Relaxed structures: In2GaAlAs4

In In2GaAlAs4, a fraction x of the As atoms was replaced by P. Every composition used one cell of 8 atoms with 4 of these sites, and the atoms and the lattice relaxed.

In2GaAlAs4 (Cm), relaxed in HSE06 (our DFT code):
{"group": "Cm", "cell": {"a": 13.795, "b": 4.161, "c": 7.228, "beta": 99.88}, "sites": [["Al", "2a", 0.1859, 0.5, 0.558], ["As", "2a", 0.0041, 0.5, 0.4868], ["As", "2a", 0.2407, 0, 0.7325], ["As", "2a", 0.2585, 0.5, 0.2692], ["As", "2a", 0.4963, 0.5, 0.0126], ["Ga", "2a", 0.44, 0.5, 0.3171], ["In", "2a", 0.1897, 0, 0.0679], ["In", "2a", 0.4348, 0, 0.8061]]}

In2GaAlAs4 (Cm), relaxed in SOGGA11 (VASP):
{"group": "Cm", "cell": {"a": 13.795, "b": 4.167, "c": 7.242, "beta": 99.93}, "sites": [["Al", "2a", 0.186, 0.5, 0.5598], ["As", "2a", 0.0056, 0.5, 0.4817], ["As", "2a", 0.2387, 0, 0.7307], ["As", "2a", 0.2597, 0.5, 0.2754], ["As", "2a", 0.4951, 0.5, 0.0134], ["Ga", "2a", 0.4399, 0.5, 0.3175], ["In", "2a", 0.1901, 0, 0.0703], ["In", "2a", 0.4348, 0, 0.8012]]}

In2GaAlAs4 (Cm), relaxed in LDA (SIESTA):
{"group": "Cm", "cell": {"a": 13.707, "b": 4.141, "c": 7.175, "beta": 99.96}, "sites": [["Al", "2a", 0.1859, 0.5, 0.5587], ["As", "2a", 0.0039, 0.5, 0.4862], ["As", "2a", 0.2408, 0, 0.7328], ["As", "2a", 0.2585, 0.5, 0.2691], ["As", "2a", 0.4963, 0.5, 0.0123], ["Ga", "2a", 0.4398, 0.5, 0.3171], ["In", "2a", 0.1898, 0, 0.0679], ["In", "2a", 0.4349, 0, 0.8058]]}

In2GaAlAs3P (Cm), relaxed in HSE06 (our DFT code):
{"group": "Cm", "cell": {"a": 13.685, "b": 4.127, "c": 7.153, "beta": 99.82}, "sites": [["Al", "2a", 0.187, 0.5, 0.558], ["As", "2a", 0.0042, 0.5, 0.4868], ["As", "2a", 0.2417, 0, 0.7349], ["As", "2a", 0.2584, 0.5, 0.2665], ["Ga", "2a", 0.4412, 0.5, 0.3102], ["In", "2a", 0.1849, 0, 0.0673], ["In", "2a", 0.4369, 0, 0.814], ["P", "2a", 0.4957, 0.5, 0.0122]]}

In2GaAlAs2P2 (Cm), relaxed in HSE06 (our DFT code):
{"group": "Cm", "cell": {"a": 13.585, "b": 4.083, "c": 7.088, "beta": 99.91}, "sites": [["Al", "2a", 0.3106, 0, 0.4342], ["As", "2a", 0.2414, 0, 0.7325], ["As", "2a", 0.4945, 0, 0.5104], ["Ga", "2a", 0.0577, 0, 0.6895], ["In", "2a", 0.0677, 0.5, 0.1883], ["In", "2a", 0.3144, 0.5, 0.9391], ["P", "2a", 0.0049, 0, 0.9902], ["P", "2a", 0.2587, 0.5, 0.2658]]}

In2GaAlAs2P2 (Cm), relaxed in PBEsol (our DFT code):
{"group": "Cm", "cell": {"a": 13.538, "b": 4.074, "c": 7.058, "beta": 99.97}, "sites": [["Al", "2a", 0.3105, 0, 0.4338], ["As", "2a", 0.2411, 0, 0.7323], ["As", "2a", 0.4947, 0, 0.5111], ["Ga", "2a", 0.0577, 0, 0.6898], ["In", "2a", 0.0678, 0.5, 0.1885], ["In", "2a", 0.3144, 0.5, 0.9388], ["P", "2a", 0.0049, 0, 0.9902], ["P", "2a", 0.2589, 0.5, 0.2656]]}

In2GaAlAs2P2 (Cm), relaxed in r2SCAN (our DFT code):
{"group": "Cm", "cell": {"a": 13.577, "b": 4.082, "c": 7.084, "beta": 99.92}, "sites": [["Al", "2a", 0.3107, 0, 0.4346], ["As", "2a", 0.241, 0, 0.7319], ["As", "2a", 0.4945, 0, 0.5111], ["Ga", "2a", 0.0578, 0, 0.6893], ["In", "2a", 0.0677, 0.5, 0.1885], ["In", "2a", 0.3142, 0.5, 0.9388], ["P", "2a", 0.005, 0, 0.9894], ["P", "2a", 0.2591, 0.5, 0.2664]]}

In2GaAlAs2P2 (Cm), relaxed in SOGGA11 (VASP):
{"group": "Cm", "cell": {"a": 13.629, "b": 4.092, "c": 7.096, "beta": 99.92}, "sites": [["Al", "2a", 0.3108, 0, 0.4341], ["As", "2a", 0.2387, 0, 0.7268], ["As", "2a", 0.493, 0, 0.5127], ["Ga", "2a", 0.056, 0, 0.6886], ["In", "2a", 0.0697, 0.5, 0.1917], ["In", "2a", 0.3142, 0.5, 0.9366], ["P", "2a", 0.0058, 0, 0.99], ["P", "2a", 0.2619, 0.5, 0.2694]]}

In2GaAlAs2P2 (Cm), relaxed in LDA (SIESTA):
{"group": "Cm", "cell": {"a": 13.496, "b": 4.062, "c": 7.036, "beta": 99.97}, "sites": [["Al", "2a", 0.3105, 0, 0.4334], ["As", "2a", 0.2415, 0, 0.7325], ["As", "2a", 0.4946, 0, 0.5107], ["Ga", "2a", 0.0578, 0, 0.6897], ["In", "2a", 0.0678, 0.5, 0.1884], ["In", "2a", 0.3144, 0.5, 0.9391], ["P", "2a", 0.0048, 0, 0.9906], ["P", "2a", 0.2587, 0.5, 0.2655]]}

In2GaAlAsP3 (Cm), relaxed in HSE06 (our DFT code):
{"group": "Cm", "cell": {"a": 13.438, "b": 4.051, "c": 7.026, "beta": 99.79}, "sites": [["Al", "2a", 0.1908, 0.5, 0.5595], ["As", "2a", 0.0048, 0.5, 0.4865], ["Ga", "2a", 0.4373, 0.5, 0.3102], ["In", "2a", 0.1881, 0, 0.0684], ["In", "2a", 0.4338, 0, 0.8116], ["P", "2a", 0.2413, 0, 0.7343], ["P", "2a", 0.258, 0.5, 0.267], ["P", "2a", 0.4958, 0.5, 0.0126]]}

In2GaAlAsP3 (Cm), relaxed in r2SCAN (our DFT code):
{"group": "Cm", "cell": {"a": 13.431, "b": 4.051, "c": 7.024, "beta": 99.79}, "sites": [["Al", "2a", 0.1907, 0.5, 0.5593], ["As", "2a", 0.0048, 0.5, 0.4858], ["Ga", "2a", 0.4374, 0.5, 0.3103], ["In", "2a", 0.1883, 0, 0.0685], ["In", "2a", 0.4338, 0, 0.8115], ["P", "2a", 0.2409, 0, 0.7337], ["P", "2a", 0.2585, 0.5, 0.2676], ["P", "2a", 0.4957, 0.5, 0.0134]]}

In2GaAlP4 (Cm), relaxed in HSE06 (our DFT code):
{"group": "Cm", "cell": {"a": 13.303, "b": 4.012, "c": 6.972, "beta": 99.87}, "sites": [["Al", "2a", 0.1858, 0.5, 0.5577], ["Ga", "2a", 0.4402, 0.5, 0.3171], ["In", "2a", 0.1897, 0, 0.0684], ["In", "2a", 0.4347, 0, 0.8056], ["P", "2a", 0.0043, 0.5, 0.4859], ["P", "2a", 0.2402, 0, 0.7317], ["P", "2a", 0.2591, 0.5, 0.2704], ["P", "2a", 0.4961, 0.5, 0.0133]]}

In2GaAlP4 (Cm), relaxed in SOGGA11 (VASP):
{"group": "Cm", "cell": {"a": 13.318, "b": 4.022, "c": 7.003, "beta": 99.85}, "sites": [["Al", "2a", 0.1855, 0.5, 0.559], ["Ga", "2a", 0.4402, 0.5, 0.3177], ["In", "2a", 0.1907, 0, 0.0705], ["In", "2a", 0.4347, 0, 0.8013], ["P", "2a", 0.0057, 0.5, 0.4809], ["P", "2a", 0.2378, 0, 0.7289], ["P", "2a", 0.2605, 0.5, 0.2772], ["P", "2a", 0.495, 0.5, 0.0146]]}

In2GaAlP4 (Cm), relaxed in LDA (SIESTA):
{"group": "Cm", "cell": {"a": 13.215, "b": 3.989, "c": 6.918, "beta": 99.92}, "sites": [["Al", "2a", 0.1857, 0.5, 0.558], ["Ga", "2a", 0.44, 0.5, 0.3174], ["In", "2a", 0.1899, 0, 0.0684], ["In", "2a", 0.4347, 0, 0.8055], ["P", "2a", 0.004, 0.5, 0.4855], ["P", "2a", 0.2403, 0, 0.7319], ["P", "2a", 0.2591, 0.5, 0.2701], ["P", "2a", 0.4962, 0.5, 0.0133]]}
